Relaxed structures: HfSe3

In HfSe3, one Hf atom in 8 was replaced by Y, La or Lu. All runs used one cell of 32 atoms, in which the atoms and the lattice relaxed.

Y substituting for Hf in HfSe3 (P21/m), 1 in 8, relaxed in r2SCAN+D3(BJ):
32
Lattice="-5.4121 7.4767 -0.0026 -5.4121 -7.4767 -0.0026 4.1749 0 9.4701" pbc="T T T"
Se -3.513 -2.619 1.492
Se -8.925 0.75 1.489
Se -5.875 -2.625 1.553
Se -0.463 0.756 1.555
Se -5.871 0.992 1.7
Se -3.521 0.992 1.654
Se -5.871 4.616 1.7
Se -3.521 4.616 1.654
Y -4.667 -4.673 3.162
Hf 0.737 -0.957 3.256
Hf -4.675 -0.912 3.254
Hf -4.676 2.804 3.33
Se -7.385 -0.934 4.239
Se -1.973 -0.935 4.242
Se -1.921 -4.673 4.268
Se -2.022 2.804 4.259
Se -4.672 -2.727 5.261
Se -4.675 0.922 5.275
Se 0.74 0.858 5.264
Se -4.675 4.685 5.275
Hf -1.979 -2.798 6.23
Hf -7.392 0.928 6.227
Hf -1.967 0.933 6.224
Hf -1.967 4.675 6.224
Se -3.143 -4.673 7.846
Se -0.788 -4.673 7.822
Se -6.194 -0.944 7.81
Se -3.137 -0.932 7.848
Se -0.782 -0.925 7.813
Se -0.768 2.804 7.797
Se 2.275 -0.937 7.851
Se -3.123 2.804 7.865

Y substituting for Hf in HfSe3 (P21/m), 1 in 8, relaxed in rVV10:
32
Lattice="-5.4835 7.5763 -0.0161 -5.4835 -7.5763 -0.0161 4.2537 0 9.552" pbc="T T T"
Se -9.016 0.768 1.443
Se -5.959 -2.671 1.547
Se -3.533 -2.663 1.459
Se -0.476 0.777 1.563
Se -3.544 1.003 1.622
Se -3.544 4.68 1.622
Se -5.958 1.004 1.693
Se -5.958 4.678 1.693
Y -4.709 -4.735 3.152
Hf -4.721 -0.926 3.241
Hf -4.721 6.608 3.241
Hf -4.722 2.841 3.319
Se -7.47 -0.947 4.248
Se -1.939 -4.735 4.292
Se -1.987 -0.947 4.264
Se -2.032 2.841 4.28
Se -4.72 -2.767 5.293
Se -4.724 0.935 5.307
Se 0.763 0.873 5.309
Se -4.724 4.747 5.307
Hf -1.995 -6.636 6.293
Hf -1.995 -2.835 6.293
Hf -1.986 0.946 6.286
Hf -1.986 4.736 6.286
Se -3.182 -4.735 7.937
Se -0.765 -4.735 7.887
Se -6.248 -0.959 7.866
Se -3.185 -0.947 7.928
Se -0.765 -0.935 7.882
Se 2.299 -0.948 7.944
Se -0.747 2.841 7.862
Se -3.166 2.841 7.956

Y substituting for Hf in HfSe3 (P21/m), 1 in 8, relaxed in HSE06+D3(BJ):
32
Lattice="-5.3103 7.3913 -0.0044 -5.3103 -7.3913 -0.0044 4.0996 0 9.2286" pbc="T T T"
Se -3.443 -2.609 1.384
Se -8.753 0.761 1.38
Se -5.8 -2.614 1.478
Se -0.49 0.766 1.483
Se -3.451 0.975 1.527
Se -3.451 4.569 1.527
Se -5.798 0.975 1.607
Se -5.798 4.568 1.607
Y -4.579 -4.62 3.041
Hf -4.587 -0.901 3.124
Hf -4.587 6.445 3.124
Hf -4.589 2.772 3.189
Se -1.89 -4.62 4.148
Se -7.245 -0.923 4.115
Se -1.935 -0.924 4.119
Se -1.98 2.772 4.133
Se -4.579 -2.698 5.135
Se -4.583 0.914 5.145
Se 0.731 0.85 5.14
Se -4.583 4.63 5.145
Hf -1.938 -6.474 6.106
Hf -1.938 -2.765 6.106
Hf -1.925 0.924 6.096
Hf -1.925 4.62 6.096
Se -0.716 2.772 7.644
Se -3.076 -4.62 7.738
Se -0.731 -4.62 7.664
Se -6.047 -0.934 7.661
Se -3.082 -0.918 7.719
Se -0.737 -0.914 7.665
Se 2.229 -0.929 7.723
Se -3.061 2.772 7.747

La substituting for Hf in HfSe3 (P21/m), 1 in 8, relaxed in r2SCAN+D3(BJ):
32
Lattice="-5.4151 7.5743 0.0017 -5.4151 -7.5743 0.0017 4.1699 0 9.5228" pbc="T T T"
Se -3.524 -2.457 1.448
Se -8.939 0.563 1.45
Se -5.885 -2.469 1.516
Se -0.47 0.575 1.515
Se -3.534 1.061 1.712
Se -3.534 4.62 1.712
Se -5.879 1.058 1.755
Se -5.879 4.622 1.755
La -4.669 -4.734 3.064
Hf -4.683 -0.867 3.31
Hf -4.683 6.548 3.31
Hf -4.684 2.84 3.42
Se -1.898 -4.734 4.337
Se -7.392 -0.945 4.294
Se -1.977 -0.949 4.292
Se -2.048 2.84 4.314
Se -4.676 -2.718 5.29
Se 0.74 0.824 5.289
Se -4.681 0.939 5.339
Se -4.681 4.741 5.339
Hf -1.988 -2.827 6.274
Hf -7.403 0.933 6.275
Hf -1.963 0.942 6.26
Hf -1.963 4.738 6.26
Se -6.198 -0.968 7.839
Se -0.783 -0.926 7.837
Se -0.765 2.84 7.822
Se -3.161 -4.734 7.864
Se -0.809 -4.734 7.879
Se 2.28 -0.951 7.877
Se -3.136 -0.943 7.879
Se -3.117 2.84 7.895

La substituting for Hf in HfSe3 (P21/m), 1 in 8, relaxed in rVV10:
32
Lattice="-5.4824 7.6747 -0.0101 -5.4824 -7.6747 -0.0101 4.2424 0 9.597" pbc="T T T"
Se -3.537 -2.509 1.412
Se -9.019 0.59 1.402
Se -5.967 -2.519 1.503
Se -0.484 0.601 1.513
Se -5.967 1.069 1.744
Se -3.552 1.071 1.683
Se -5.967 4.687 1.744
Se -3.552 4.685 1.683
La -4.711 -4.797 3.06
Hf -4.728 -0.88 3.288
Hf -4.728 6.636 3.288
Hf -4.73 2.878 3.401
Se -7.474 -0.958 4.302
Se -1.991 -0.961 4.312
Se -2.06 2.878 4.334
Se -1.913 -4.797 4.362
Se -4.722 -2.751 5.324
Se 0.761 0.832 5.334
Se -4.728 0.951 5.367
Se -4.728 4.805 5.367
Hf -2.003 -6.73 6.337
Hf -2.003 -2.864 6.337
Hf -1.982 0.955 6.32
Hf -1.982 4.8 6.32
Se -0.786 -4.797 7.948
Se -6.247 -0.985 7.894
Se -0.764 -0.934 7.904
Se -0.748 2.878 7.887
Se -3.201 -4.797 7.953
Se -3.183 -0.957 7.958
Se 2.3 -0.961 7.968
Se -3.162 2.878 7.983

Lu substituting for Hf in HfSe3 (P21/m), 1 in 8, relaxed in r2SCAN+D3(BJ) (doubtful):
32
Lattice="-5.408 7.4466 -0.0029 -5.408 -7.4466 -0.0029 4.1722 0 9.4481" pbc="T T T"
Se -3.509 -2.673 1.515
Se -8.917 0.811 1.512
Se -5.87 -2.679 1.574
Se -0.462 0.817 1.577
Se -3.515 0.969 1.631
Se -3.515 4.616 1.631
Se -5.867 0.969 1.678
Se -5.867 4.616 1.678
Lu -4.664 -4.654 3.193
Hf -4.671 -0.926 3.238
Hf 0.737 -0.935 3.241
Hf -4.672 2.792 3.299
Se -1.933 -4.654 4.243
Se -7.379 -0.931 4.221
Se -1.971 -0.931 4.224
Se -2.009 2.792 4.238
Se -4.669 -2.741 5.244
Se 0.739 0.879 5.247
Se -4.671 0.918 5.252
Se -4.671 4.667 5.252
Hf -1.977 -2.789 6.213
Hf -7.385 0.928 6.21
Hf -1.967 0.93 6.209
Hf -1.967 4.655 6.209
Se -3.137 -4.654 7.837
Se -0.782 -4.654 7.803
Se -6.189 -0.937 7.797
Se -3.137 -0.929 7.835
Se -0.781 -0.925 7.8
Se 2.271 -0.932 7.838
Se -0.77 2.792 7.788
Se -3.126 2.792 7.851

Lu substituting for Hf in HfSe3 (P21/m), 1 in 8, relaxed in rVV10:
32
Lattice="-5.4813 7.5485 -0.0173 -5.4813 -7.5485 -0.0173 4.2539 0 9.535" pbc="T T T"
Se -3.529 -2.71 1.48
Se -9.011 0.823 1.463
Se -5.955 -2.719 1.568
Se -0.474 0.831 1.585
Se -3.538 0.982 1.601
Se -3.538 4.679 1.601
Se -5.954 0.984 1.673
Se -5.954 4.678 1.673
Lu -4.706 -4.718 3.182
Hf -4.718 -0.938 3.228
Hf -4.718 6.6 3.228
Hf -4.718 2.831 3.293
Se -7.466 -0.944 4.232
Se -1.985 -0.943 4.249
Se -1.948 -4.718 4.27
Se -2.02 2.831 4.263
Se -4.718 -2.78 5.277
Se -4.721 0.931 5.286
Se 0.763 0.892 5.295
Se -4.721 4.731 5.286
Hf -1.993 -6.609 6.278
Hf -1.993 -2.827 6.278
Hf -1.986 0.943 6.274
Hf -1.986 4.718 6.274
Se -3.178 -4.718 7.928
Se -0.76 -4.718 7.871
Se -6.245 -0.952 7.854
Se -3.185 -0.944 7.917
Se -0.764 -0.935 7.871
Se 2.297 -0.943 7.934
Se -3.168 2.831 7.943
Se -0.749 2.831 7.854

Lu substituting for Hf in HfSe3 (P21/m), 1 in 8, relaxed in HSE06+D3(BJ):
32
Lattice="-5.3074 7.369 -0.0032 -5.3074 -7.369 -0.0032 4.0952 0 9.2137" pbc="T T T"
Se -3.442 -2.648 1.403
Se -8.749 0.806 1.4
Se -5.799 -2.654 1.497
Se -0.491 0.812 1.501
Se -3.448 0.959 1.512
Se -3.448 4.568 1.512
Se -5.796 0.96 1.594
Se -5.796 4.567 1.594
Lu -4.578 -4.606 3.068
Hf -4.586 -0.912 3.115
Hf -4.586 6.439 3.115
Hf -4.587 2.763 3.171
Se -1.899 -4.606 4.13
Se -7.243 -0.921 4.105
Se -1.935 -0.921 4.108
Se -1.972 2.763 4.12
Se -4.578 -2.71 5.125
Se -4.581 0.91 5.13
Se 0.729 0.868 5.128
Se -4.581 4.617 5.13
Hf -1.938 -6.452 6.094
Hf -1.938 -2.759 6.094
Hf -1.926 0.921 6.087
Hf -1.926 4.606 6.087
Se -0.719 2.763 7.639
Se -3.073 -4.606 7.731
Se -0.729 -4.606 7.652
Se -6.044 -0.928 7.654
Se -3.081 -0.917 7.713
Se -0.737 -0.915 7.657
Se 2.227 -0.925 7.716
Se -3.064 2.763 7.739
